Relaxed structures: ZrTi3C2Se2

One point defect at a time was put into ZrTi3C2Se2: Se-on-Ti antisite (site 1 of 3); Ti vacancy (site 2 of 3); Se interstitial. The perfect cell has 32 atoms. Its lattice was held, and the atoms relaxed.

ZrTi3C2Se2 (P3m1), relaxed in r2SCAN+D3(BJ):
{"group": "P3m1", "cell": {"a": 3.305, "c": 11.813}, "sites": [["C", "1c", "2/3", "1/3", 0.1071], ["C", "1c", "2/3", "1/3", 0.5902], ["Se", "1a", 0, 0, 0.3477], ["Se", "1b", "1/3", "2/3", 0.8318], ["Ti", "1a", 0, 0, 0.6807], ["Ti", "1b", "1/3", "2/3", 0.1962], ["Ti", "1b", "1/3", "2/3", 0.4998], ["Zr", "1a", 0, 0, 0.9998]]}

A neutral Se-on-Ti antisite (site 1 of 3) in ZrTi3C2Se2 (P3m1), 32-atom cell, relaxed in r2SCAN:
{"group": "P3m1", "cell": {"a": 6.646, "c": 11.872}, "sites": [["C", "1b", "1/3", "2/3", 0.406], ["C", "1b", "1/3", "2/3", 0.8913], ["C", "3d", 0.3336, 0.1668, 0.892], ["C", "3d", 0.3625, 0.1813, 0.4083], ["Se", "1a", 0, 0, 0.3627], ["Se", "1a", 0, 0, 0.6516], ["Se", "1c", "2/3", "1/3", 0.1652], ["Se", "3d", 0.0022, 0.5011, 0.6525], ["Se", "3d", 0.1663, 0.3325, 0.1607], ["Ti", "1c", "2/3", "1/3", 0.5062], ["Ti", "1c", "2/3", "1/3", 0.8036], ["Ti", "3d", 0.1662, 0.3323, 0.8034], ["Ti", "3d", 0.1704, 0.3407, 0.5005], ["Ti", "3d", 0.5012, 0.0024, 0.3169], ["Zr", "1a", 0, 0, 0.0003], ["Zr", "3d", 0.0029, 0.5014, 0.999]]}

A neutral Se-on-Ti antisite (site 1 of 3) in ZrTi3C2Se2 (P3m1), 32-atom cell, relaxed in PBEsol:
{"group": "P3m1", "cell": {"a": 6.563, "c": 11.804}, "sites": [["C", "1b", "1/3", "2/3", 0.4066], ["C", "1b", "1/3", "2/3", 0.8911], ["C", "3d", 0.3334, 0.1667, 0.8917], ["C", "3d", 0.354, 0.177, 0.4083], ["Se", "1a", 0, 0, 0.3573], ["Se", "1a", 0, 0, 0.651], ["Se", "1c", "2/3", "1/3", 0.1661], ["Se", "3d", 0.0014, 0.5007, 0.6525], ["Se", "3d", 0.1657, 0.3314, 0.1626], ["Ti", "1c", "2/3", "1/3", 0.5055], ["Ti", "1c", "2/3", "1/3", 0.803], ["Ti", "3d", 0.0001, 0.5001, 0.3165], ["Ti", "3d", 0.1661, 0.3322, 0.8027], ["Ti", "3d", 0.1709, 0.3418, 0.5015], ["Zr", "1a", 0, 0, 0.0004], ["Zr", "3d", 0.0021, 0.501, 0.9995]]}

A neutral Se-on-Ti antisite (site 1 of 3) in ZrTi3C2Se2 (P3m1), 32-atom cell, relaxed in r2SCAN+D3(BJ):
{"group": "P3m1", "cell": {"a": 6.609, "c": 11.813}, "sites": [["C", "1b", "1/3", "2/3", 0.4062], ["C", "1b", "1/3", "2/3", 0.8911], ["C", "3d", 0.3336, 0.1668, 0.8918], ["C", "3d", 0.3602, 0.1801, 0.4082], ["Se", "1a", 0, 0, 0.3615], ["Se", "1a", 0, 0, 0.6514], ["Se", "1c", "2/3", "1/3", 0.1655], ["Se", "3d", 0.002, 0.501, 0.6524], ["Se", "3d", 0.1661, 0.3321, 0.1614], ["Ti", "1c", "2/3", "1/3", 0.5062], ["Ti", "1c", "2/3", "1/3", 0.8032], ["Ti", "3d", 0.1662, 0.3324, 0.803], ["Ti", "3d", 0.1704, 0.3408, 0.5009], ["Ti", "3d", 0.5008, 0.0016, 0.3167], ["Zr", "1a", 0, 0, 0.0005], ["Zr", "3d", 0.0027, 0.5014, 0.9994]]}

A neutral Ti vacancy (site 2 of 3) in ZrTi3C2Se2 (P3m1), 32-atom cell, relaxed in r2SCAN:
{"group": "P3m1", "cell": {"a": 6.646, "c": 11.872}, "sites": [["C", "1c", "2/3", "1/3", 0.414], ["C", "1c", "2/3", "1/3", 0.895], ["C", "3d", 0.167, 0.334, 0.8923], ["C", "3d", 0.1764, 0.3528, 0.4053], ["Se", "1a", 0, 0, 0.1694], ["Se", "1b", "1/3", "2/3", 0.6518], ["Se", "3d", 0.3288, 0.1644, 0.6543], ["Se", "3d", 0.5017, 0.0033, 0.1669], ["Ti", "1a", 0, 0, 0.8009], ["Ti", "1b", "1/3", "2/3", 0.3134], ["Ti", "3d", 0.0044, 0.5022, 0.501], ["Ti", "3d", 0.3198, 0.1599, 0.3254], ["Ti", "3d", 0.503, 0.006, 0.802], ["Zr", "1b", "1/3", "2/3", 0.9995], ["Zr", "3d", 0.3316, 0.1658, 0.0002]]}

A neutral Ti vacancy (site 2 of 3) in ZrTi3C2Se2 (P3m1), 32-atom cell, relaxed in PBEsol:
{"group": "P3m1", "cell": {"a": 6.563, "c": 11.804}, "sites": [["C", "1c", "2/3", "1/3", 0.4139], ["C", "1c", "2/3", "1/3", 0.8942], ["C", "3d", 0.1671, 0.3342, 0.8916], ["C", "3d", 0.1749, 0.3498, 0.4065], ["Se", "1a", 0, 0, 0.1696], ["Se", "1b", "1/3", "2/3", 0.6518], ["Se", "3d", 0.3272, 0.1636, 0.6531], ["Se", "3d", 0.5016, 0.0032, 0.1679], ["Ti", "1a", 0, 0, 0.801], ["Ti", "1b", "1/3", "2/3", 0.3138], ["Ti", "3d", 0.0041, 0.5021, 0.5014], ["Ti", "3d", 0.321, 0.1605, 0.3245], ["Ti", "3d", 0.5026, 0.0053, 0.8015], ["Zr", "1b", "1/3", "2/3", 0.0002], ["Zr", "3d", 0.3318, 0.1659, 0.0008]]}

A neutral Ti vacancy (site 2 of 3) in ZrTi3C2Se2 (P3m1), 32-atom cell, relaxed in r2SCAN+D3(BJ):
{"group": "P3m1", "cell": {"a": 6.609, "c": 11.813}, "sites": [["C", "1c", "2/3", "1/3", 0.414], ["C", "1c", "2/3", "1/3", 0.8945], ["C", "3d", 0.1671, 0.3341, 0.8918], ["C", "3d", 0.176, 0.3519, 0.4059], ["Se", "1a", 0, 0, 0.1695], ["Se", "1b", "1/3", "2/3", 0.6519], ["Se", "3d", 0.3279, 0.1639, 0.6535], ["Se", "3d", 0.5017, 0.0034, 0.1673], ["Ti", "1a", 0, 0, 0.8007], ["Ti", "1b", "1/3", "2/3", 0.3136], ["Ti", "3d", 0.0041, 0.502, 0.5015], ["Ti", "3d", 0.3199, 0.16, 0.3253], ["Ti", "3d", 0.5028, 0.0057, 0.8016], ["Zr", "1b", "1/3", "2/3", 0.9999], ["Zr", "3d", 0.3316, 0.1658, 0.0005]]}

A neutral Se interstitial in ZrTi3C2Se2 (P3m1), 32-atom cell, relaxed in r2SCAN:
{"group": "P3m1", "cell": {"a": 6.646, "c": 11.872}, "sites": [["C", "1a", 0, 0, 0.5132], ["C", "1a", 0, 0, 0.8837], ["C", "3d", 0.5008, 0.0017, 0.8862], ["C", "3d", 0.5011, 0.0021, 0.4042], ["Se", "1a", 0, 0, 0.3534], ["Se", "1b", "1/3", "2/3", 0.1423], ["Se", "1c", "2/3", "1/3", 0.6482], ["Se", "3d", 0.1732, 0.3464, 0.654], ["Se", "3d", 0.3381, 0.1691, 0.1566], ["Ti", "1b", "1/3", "2/3", 0.4971], ["Ti", "1b", "1/3", "2/3", 0.8017], ["Ti", "1c", "2/3", "1/3", 0.3077], ["Ti", "3d", 0.197, 0.3939, 0.3003], ["Ti", "3d", 0.3296, 0.1648, 0.7972], ["Ti", "3d", 0.3484, 0.1742, 0.5], ["Zr", "1c", "2/3", "1/3", 0.9901], ["Zr", "3d", 0.1638, 0.3276, 0.9906]]}

A neutral Se interstitial in ZrTi3C2Se2 (P3m1), 32-atom cell, relaxed in PBEsol:
{"group": "P3m1", "cell": {"a": 6.563, "c": 11.804}, "sites": [["C", "1a", 0, 0, 0.5189], ["C", "1a", 0, 0, 0.883], ["C", "3d", 0.5008, 0.0016, 0.4033], ["C", "3d", 0.5009, 0.0017, 0.8856], ["Se", "1a", 0, 0, 0.3572], ["Se", "1b", "1/3", "2/3", 0.1423], ["Se", "1c", "2/3", "1/3", 0.6489], ["Se", "3d", 0.1735, 0.3469, 0.653], ["Se", "3d", 0.3367, 0.1684, 0.1576], ["Ti", "1b", "1/3", "2/3", 0.4967], ["Ti", "1b", "1/3", "2/3", 0.8016], ["Ti", "1c", "2/3", "1/3", 0.3066], ["Ti", "3d", 0.196, 0.392, 0.2996], ["Ti", "3d", 0.3297, 0.1649, 0.7963], ["Ti", "3d", 0.3502, 0.1751, 0.4998], ["Zr", "1c", "2/3", "1/3", 0.9907], ["Zr", "3d", 0.1638, 0.3275, 0.991]]}

A neutral Se interstitial in ZrTi3C2Se2 (P3m1), 32-atom cell, relaxed in r2SCAN+D3(BJ):
{"group": "P3m1", "cell": {"a": 6.609, "c": 11.813}, "sites": [["C", "1a", 0, 0, 0.5145], ["C", "1a", 0, 0, 0.8833], ["C", "3d", 0.5009, 0.0017, 0.8859], ["C", "3d", 0.5011, 0.0023, 0.4041], ["Se", "1a", 0, 0, 0.3544], ["Se", "1b", "1/3", "2/3", 0.1421], ["Se", "1c", "2/3", "1/3", 0.6485], ["Se", "3d", 0.1733, 0.3465, 0.6537], ["Se", "3d", 0.3377, 0.1689, 0.157], ["Ti", "1b", "1/3", "2/3", 0.4972], ["Ti", "1b", "1/3", "2/3", 0.8014], ["Ti", "1c", "2/3", "1/3", 0.3074], ["Ti", "3d", 0.1968, 0.3935, 0.3001], ["Ti", "3d", 0.3296, 0.1648, 0.7967], ["Ti", "3d", 0.3489, 0.1744, 0.5002], ["Zr", "1c", "2/3", "1/3", 0.9904], ["Zr", "3d", 0.1637, 0.3274, 0.9908]]}
